Relaxed structures: Be8HfTa3

In Be8HfTa3, every Hf atom was replaced by Ti or Zr. Each began in the structure of Be8HfTa3, and the atoms and the lattice relaxed within its symmetry.

Be8HfTa3 (Fmmm), relaxed in SCAN+rVV10 (VASP):
{"group": "Fmmm", "cell": {"a": 5.991, "b": 7.323, "c": 12.661}, "sites": [["Be", "16j", 0.25, 0.25, 0.0847], ["Be", "16n", 0.2403, 0, 0.1679], ["Hf", "4b", 0, 0, 0.5], ["Ta", "4a", 0, 0, 0], ["Ta", "8c", 0, 0.25, 0.25]]}

Be8HfTa3 (Fmmm), relaxed in LAK (VASP):
{"group": "Fmmm", "cell": {"a": 6.136, "b": 7.36, "c": 12.734}, "sites": [["Be", "16j", 0.25, 0.25, 0.0847], ["Be", "16n", 0.2426, 0, 0.1679], ["Hf", "4b", 0, 0, 0.5], ["Ta", "4a", 0, 0, 0], ["Ta", "8c", 0, 0.25, 0.25]]}

Be8HfTa3 (Fmmm), relaxed in HISS (our DFT code):
{"group": "Fmmm", "cell": {"a": 6.015, "b": 7.327, "c": 12.673}, "sites": [["Be", "16j", 0.25, 0.25, 0.0847], ["Be", "16n", 0.2407, 0, 0.1681], ["Hf", "4b", 0, 0, 0.5], ["Ta", "4a", 0, 0, 0], ["Ta", "8c", 0, 0.25, 0.25]]}

Be8HfTa3 (Fmmm), relaxed in HSE06 (our DFT code):
{"group": "Fmmm", "cell": {"a": 6.038, "b": 7.335, "c": 12.683}, "sites": [["Be", "16j", 0.25, 0.25, 0.0848], ["Be", "16n", 0.2404, 0, 0.1681], ["Hf", "4b", 0, 0, 0.5], ["Ta", "4a", 0, 0, 0], ["Ta", "8c", 0, 0.25, 0.25]]}

Be8Ta3Ti (Fmmm), relaxed in PBEsol (our DFT code):
{"group": "Fmmm", "cell": {"a": 5.89, "b": 7.271, "c": 12.577}, "sites": [["Be", "16j", 0.25, 0.25, 0.083], ["Be", "16n", 0.2492, 0, 0.3336], ["Ta", "4a", 0, 0, 0], ["Ta", "8c", 0, 0.25, 0.25], ["Ti", "4b", 0, 0, 0.5]]}

Be8Ta3Ti (Fmmm), relaxed in HISS (our DFT code):
{"group": "Fmmm", "cell": {"a": 5.861, "b": 7.287, "c": 12.615}, "sites": [["Be", "16j", 0.25, 0.25, 0.0828], ["Be", "16n", 0.2493, 0, 0.3336], ["Ta", "4a", 0, 0, 0], ["Ta", "8c", 0, 0.25, 0.25], ["Ti", "4b", 0, 0, 0.5]]}

Be8Ta3Ti (Fmmm), relaxed in HSE06 (our DFT code):
{"group": "Fmmm", "cell": {"a": 5.884, "b": 7.298, "c": 12.631}, "sites": [["Be", "16j", 0.25, 0.25, 0.0828], ["Be", "16n", 0.2493, 0, 0.3336], ["Ta", "4a", 0, 0, 0], ["Ta", "8c", 0, 0.25, 0.25], ["Ti", "4b", 0, 0, 0.5]]}

Be8ZrTa3 (Fmmm), relaxed in PBEsol (our DFT code):
{"group": "Fmmm", "cell": {"a": 6.072, "b": 7.304, "c": 12.642}, "sites": [["Be", "16j", 0.25, 0.25, 0.0851], ["Be", "16n", 0.2389, 0, 0.1682], ["Ta", "4a", 0, 0, 0], ["Ta", "8c", 0, 0.25, 0.25], ["Zr", "4b", 0, 0, 0.5]]}

Be8ZrTa3 (Fmmm), relaxed in SCAN+rVV10 (VASP):
{"group": "Fmmm", "cell": {"a": 6.043, "b": 7.336, "c": 12.685}, "sites": [["Be", "16j", 0.25, 0.25, 0.0853], ["Be", "16n", 0.2365, 0, 0.1683], ["Ta", "4a", 0, 0, 0], ["Ta", "8c", 0, 0.25, 0.25], ["Zr", "4b", 0, 0, 0.5]]}

Be8ZrTa3 (Fmmm), relaxed in LAK (VASP):
{"group": "Fmmm", "cell": {"a": 6.176, "b": 7.378, "c": 12.766}, "sites": [["Be", "16j", 0.25, 0.25, 0.0852], ["Be", "16n", 0.2403, 0, 0.1682], ["Ta", "4a", 0, 0, 0], ["Ta", "8c", 0, 0.25, 0.25], ["Zr", "4b", 0, 0, 0.5]]}

Be8ZrTa3 (Fmmm), relaxed in HISS (our DFT code):
{"group": "Fmmm", "cell": {"a": 6.042, "b": 7.34, "c": 12.697}, "sites": [["Be", "16j", 0.25, 0.25, 0.085], ["Be", "16n", 0.2387, 0, 0.1683], ["Ta", "4a", 0, 0, 0], ["Ta", "8c", 0, 0.25, 0.25], ["Zr", "4b", 0, 0, 0.5]]}

Be8ZrTa3 (Fmmm), relaxed in HSE06 (our DFT code):
{"group": "Fmmm", "cell": {"a": 6.065, "b": 7.347, "c": 12.7}, "sites": [["Be", "16j", 0.25, 0.25, 0.0851], ["Be", "16n", 0.2386, 0, 0.1683], ["Ta", "4a", 0, 0, 0], ["Ta", "8c", 0, 0.25, 0.25], ["Zr", "4b", 0, 0, 0.5]]}
